Relaxed structures: Fe2NiB

Films of Fe2NiB were cut with (010) or (100) faces. Each has the bulk's composition, and bare surfaces. The in-plane lattice was held at the bulk's, and all atoms relaxed.

Fe2NiB (Pnma), spin-polarized, relaxed in PBEsol (Quantum ESPRESSO):
{"group": "Pnma", "cell": {"a": 5.273, "b": 6.503, "c": 4.347}, "sites": [["B", "4c", 0.1227, 0.75, 0.9431], ["Fe", "8d", 0.1813, 0.0603, 0.1465], ["Ni", "4c", 0.0273, 0.25, 0.6309]]}

The (010) surface of Fe2NiB (Pnma), 9.8 Å film, spin-polarized, relaxed in PBEsol (Quantum ESPRESSO):
24
Lattice="4.3467 0 0 0 5.2735 0 0 0 21.9816" pbc="T T F"
Fe 0.624 0.969 6.613
Fe 1.55 3.606 6.613
Ni 2.749 0.149 7.704
Ni 3.771 2.785 7.704
B 1.96 1.971 7.754
B 0.214 4.608 7.754
Fe 0.617 0.955 8.973
Fe 1.556 3.591 8.973
Fe 2.803 1.688 9.753
Fe 3.717 4.325 9.753
B 4.088 0.646 10.991
Ni 0.564 2.497 10.991
B 2.432 3.282 10.991
Ni 1.609 5.134 10.991
Fe 2.803 1.688 12.229
Fe 3.717 4.325 12.229
Fe 0.617 0.955 13.008
Fe 1.556 3.591 13.008
B 1.96 1.971 14.228
B 0.214 4.608 14.228
Ni 2.749 0.149 14.278
Ni 3.771 2.785 14.278
Fe 0.624 0.969 15.368
Fe 1.55 3.606 15.368

The (100) surface of Fe2NiB (Pnma), 7.9 Å film, spin-polarized, relaxed in PBEsol (Quantum ESPRESSO):
24
Lattice="6.5031 0 0 0 4.3467 0 0 0 20.197" pbc="T T F"
Fe 0.322 1.573 6.537
Fe 2.93 1.573 6.537
B 4.877 2.366 6.876
Ni 1.626 3.876 7.362
Ni 4.877 0.456 7.552
B 1.626 1.914 8.07
Fe 3.64 2.785 8.387
Fe 6.115 2.785 8.387
Fe 0.384 0.632 9.16
Fe 2.867 0.632 9.16
B 4.877 4.102 9.436
Ni 1.626 2.744 9.927
Ni 4.877 1.603 10.27
B 1.626 0.244 10.761
Fe 3.636 3.714 11.037
Fe 6.119 3.714 11.037
Fe 0.388 1.562 11.81
Fe 2.863 1.562 11.81
B 4.877 2.433 12.127
Ni 1.626 3.89 12.645
Ni 4.877 0.471 12.835
B 1.626 1.98 13.321
Fe 3.573 2.773 13.66
Fe 6.182 2.773 13.66
